Relaxed structures: Ni2AuSn

In Ni2AuSn, every Sn atom was replaced by Al, In or Bi. Each began in the structure of Ni2AuSn, and the atoms and the lattice relaxed within its symmetry.

Ni2AuSn (F-43m), unstable to distortion according to a learned potential, relaxed in LDA (VASP):
{"group": "F-43m", "cell": {"a": 6.102}, "sites": [["Au", "4d", 0.25, 0.25, 0.75], ["Ni", "4b", 0, 0, 0.5], ["Ni", "4c", 0.25, 0.25, 0.25], ["Sn", "4a", 0, 0, 0]]}

Ni2AuAl (F-43m), unstable to distortion according to a learned potential, relaxed in PBEsol (Quantum ESPRESSO):
{"group": "F-43m", "cell": {"a": 5.895}, "sites": [["Al", "4a", 0, 0, 0], ["Au", "4d", 0.25, 0.25, 0.75], ["Ni", "4b", 0, 0, 0.5], ["Ni", "4c", 0.25, 0.25, 0.25]]}

Ni2AuAl (F-43m), unstable to distortion according to a learned potential, relaxed in LDA (VASP):
{"group": "F-43m", "cell": {"a": 5.847}, "sites": [["Al", "4a", 0, 0, 0], ["Au", "4d", 0.25, 0.25, 0.75], ["Ni", "4b", 0, 0, 0.5], ["Ni", "4c", 0.25, 0.25, 0.25]]}

Ni2AuIn (F-43m), unstable to distortion according to a learned potential, relaxed in PBEsol (Quantum ESPRESSO):
{"group": "F-43m", "cell": {"a": 6.141}, "sites": [["Au", "4d", 0.25, 0.25, 0.75], ["In", "4a", 0, 0, 0], ["Ni", "4b", 0, 0, 0.5], ["Ni", "4c", 0.25, 0.25, 0.25]]}

Ni2AuIn (F-43m), unstable to distortion according to a learned potential, relaxed in LDA (VASP):
{"group": "F-43m", "cell": {"a": 6.082}, "sites": [["Au", "4d", 0.25, 0.25, 0.75], ["In", "4a", 0, 0, 0], ["Ni", "4b", 0, 0, 0.5], ["Ni", "4c", 0.25, 0.25, 0.25]]}

Ni2AuBi (F-43m), unstable to distortion according to a learned potential, relaxed in PBEsol (Quantum ESPRESSO):
{"group": "F-43m", "cell": {"a": 6.374}, "sites": [["Au", "4d", 0.25, 0.25, 0.75], ["Bi", "4a", 0, 0, 0], ["Ni", "4b", 0, 0, 0.5], ["Ni", "4c", 0.25, 0.25, 0.25]]}

Ni2AuBi (F-43m), unstable to distortion according to a learned potential, relaxed in LDA (VASP):
{"group": "F-43m", "cell": {"a": 6.311}, "sites": [["Au", "4d", 0.25, 0.25, 0.75], ["Bi", "4a", 0, 0, 0], ["Ni", "4b", 0, 0, 0.5], ["Ni", "4c", 0.25, 0.25, 0.25]]}

Ni2AuAl (F-43m), held on the lattice of Ni2AuSn, spin-polarized, relaxed in r2SCAN (VASP):
{"group": "F-43m", "cell": {"a": 6.188}, "sites": [["Al", "4a", 0, 0, 0], ["Au", "4d", 0.25, 0.25, 0.75], ["Ni", "4b", 0, 0, 0.5], ["Ni", "4c", 0.25, 0.25, 0.25]]}

Ni2AuAl (F-43m), held on the lattice of Ni2AuSn, spin-polarized, relaxed in PBEsol (Quantum ESPRESSO):
{"group": "F-43m", "cell": {"a": 6.158}, "sites": [["Al", "4a", 0, 0, 0], ["Au", "4d", 0.25, 0.25, 0.75], ["Ni", "4b", 0, 0, 0.5], ["Ni", "4c", 0.25, 0.25, 0.25]]}

Ni2AuAl (F-43m), held on the lattice of Ni2AuSn, spin-polarized, relaxed in LDA (VASP):
{"group": "F-43m", "cell": {"a": 6.102}, "sites": [["Al", "4a", 0, 0, 0], ["Au", "4d", 0.25, 0.25, 0.75], ["Ni", "4b", 0, 0, 0.5], ["Ni", "4c", 0.25, 0.25, 0.25]]}
